Relaxed structures: MnAuSb

In MnAuSb, every Mn atom was replaced by Cu, Ag or Cd. Each began in the structure of MnAuSb, and the atoms and the lattice relaxed within its symmetry.

MnAuSb (P4/nmm), spin-polarized, unstable to distortion according to a learned potential, relaxed in LDA:
{"group": "P4/nmm", "origin": 2, "cell": {"a": 4.576, "c": 5.53}, "sites": [["Au", "2b", 0.25, 0.75, 0.5], ["Mn", "2a", 0.25, 0.75, 0], ["Sb", "2c", 0.25, 0.25, 0.7926]]}

CdAuSb (P4/nmm), unstable to distortion according to a learned potential, relaxed in LDA:
{"group": "P4/nmm", "origin": 2, "cell": {"a": 5.066, "c": 5.567}, "sites": [["Au", "2b", 0.25, 0.75, 0.5], ["Cd", "2a", 0.25, 0.75, 0], ["Sb", "2c", 0.25, 0.25, 0.7125]]}

AgAuSb (P4/nmm), held on the lattice of MnAuSb, relaxed in LDA:
{"group": "P4/nmm", "origin": 2, "cell": {"a": 4.576, "c": 5.53}, "sites": [["Ag", "2a", 0.25, 0.75, 0], ["Au", "2b", 0.25, 0.75, 0.5], ["Sb", "2c", 0.25, 0.25, 0.7497]]}
